Relaxed structures: HgCdSTe

Films of HgCdSTe with (11-20) faces were cut to different thicknesses. Each has the bulk's composition, and bare surfaces. Indices refer to the conventional cell of the ordered crystal (R3m). The in-plane lattice was held at the bulk's, and all atoms relaxed.

The (11-20) surface of HgCdSTe (R3m), 4.4 Å film, relaxed in PBEsol (GPAW):
8
Lattice="7.5838 0.004 0 -2.5085 7.12 0 0 0 15.1839" pbc="T T F"
Te -1.433 6.364 6.057
S 3.622 2.809 6.535
Cd 3.944 5.166 7.216
Hg 1.495 1.688 7.277
Hg 0.241 5.248 7.907
Cd 5.198 1.606 7.968
S 2.368 6.369 8.649
Te -0.179 2.804 9.127

The (11-20) surface of HgCdSTe (R3m), 6.6 Å film, relaxed in PBEsol (GPAW):
12
Lattice="7.5838 0.004 0 -2.5085 7.12 0 0 0 17.3679" pbc="T T F"
Te -1.272 6.161 6.151
S 3.802 2.779 6.543
Hg 1.629 1.643 6.868
Cd 3.882 5.2 7.058
Cd 4.793 1.833 8.684
Te -0.144 2.751 8.684
Hg -0.207 5.571 8.684
S 2.36 6.36 8.684
Cd 3.882 5.2 10.31
Hg 1.629 1.643 10.5
S 3.802 2.779 10.825
Te -1.272 6.161 11.217

The (11-20) surface of HgCdSTe (R3m), 8.7 Å film, relaxed in PBEsol (GPAW):
16
Lattice="7.5838 0.004 0 -2.5085 7.12 0 0 0 19.5518" pbc="T T F"
Te -1.329 6.23 5.985
S 3.768 2.754 6.631
Hg 1.586 1.605 7.04
Cd 4.002 5.162 7.19
Hg 0.044 5.466 8.265
Cd 4.84 1.776 8.656
S 2.445 6.321 8.75
Te -0.101 2.74 8.887
Te -1.356 6.3 10.665
S 3.699 2.761 10.802
Cd 3.586 5.336 10.895
Hg 1.299 1.906 11.287
Cd 5.257 1.602 12.361
Hg 0.332 5.165 12.512
S 2.513 6.314 12.921
Te -0.075 2.67 13.567
